Relaxed structures: Pt6GeSi2

A uniaxial stress strained Pt6GeSi2 along [11-20]. Positive strain is tensile. Indices refer to the conventional cell of the ordered crystal (P-62m). The atoms and the rest of the lattice relaxed, so that the only stress is the imposed one.

Pt6GeSi2 (P-62m), -1% uniaxial strain along [11-20], relaxed in PBEsol (GPAW):
{"group": "Amm2", "cell": {"a": 3.509, "b": 11.519, "c": 6.554}, "sites": [["Ge", "2b", 0.5, 0, 0.9998], ["Pt", "2a", 0, 0, 0.2865], ["Pt", "2b", 0.5, 0, 0.6175], ["Pt", "4d", 0, 0.1439, 0.8556], ["Pt", "4e", 0.5, 0.1907, 0.1946], ["Si", "4d", 0, 0.1669, 0.4979]]}

Pt6GeSi2 (P-62m), -2% uniaxial strain along [11-20], relaxed in PBEsol (GPAW):
{"group": "Amm2", "cell": {"a": 3.533, "b": 11.551, "c": 6.488}, "sites": [["Ge", "2b", 0.5, 0, 0.9998], ["Pt", "2a", 0, 0, 0.284], ["Pt", "2b", 0.5, 0, 0.6161], ["Pt", "4d", 0, 0.1431, 0.856], ["Pt", "4e", 0.5, 0.1909, 0.1979], ["Si", "4d", 0, 0.1672, 0.4961]]}

Pt6GeSi2 (P-62m), -3% uniaxial strain along [11-20], relaxed in PBEsol (GPAW):
{"group": "Amm2", "cell": {"a": 3.561, "b": 11.577, "c": 6.422}, "sites": [["Ge", "2b", 0.5, 0, 0.9999], ["Pt", "2a", 0, 0, 0.2818], ["Pt", "2b", 0.5, 0, 0.6146], ["Pt", "4d", 0, 0.1422, 0.8566], ["Pt", "4e", 0.5, 0.1912, 0.2009], ["Si", "4d", 0, 0.1676, 0.4944]]}

Pt6GeSi2 (P-62m), -3% uniaxial strain along [11-20], other dimensions held, relaxed in PBEsol (GPAW):
{"group": "Amm2", "cell": {"a": 3.491, "b": 11.467, "c": 6.422}, "sites": [["Ge", "2b", 0.5, 0, 0.9998], ["Pt", "2a", 0, 0, 0.2819], ["Pt", "2b", 0.5, 0, 0.614], ["Pt", "4d", 0, 0.1419, 0.8576], ["Pt", "4e", 0.5, 0.1923, 0.1983], ["Si", "4d", 0, 0.1673, 0.4962]]}
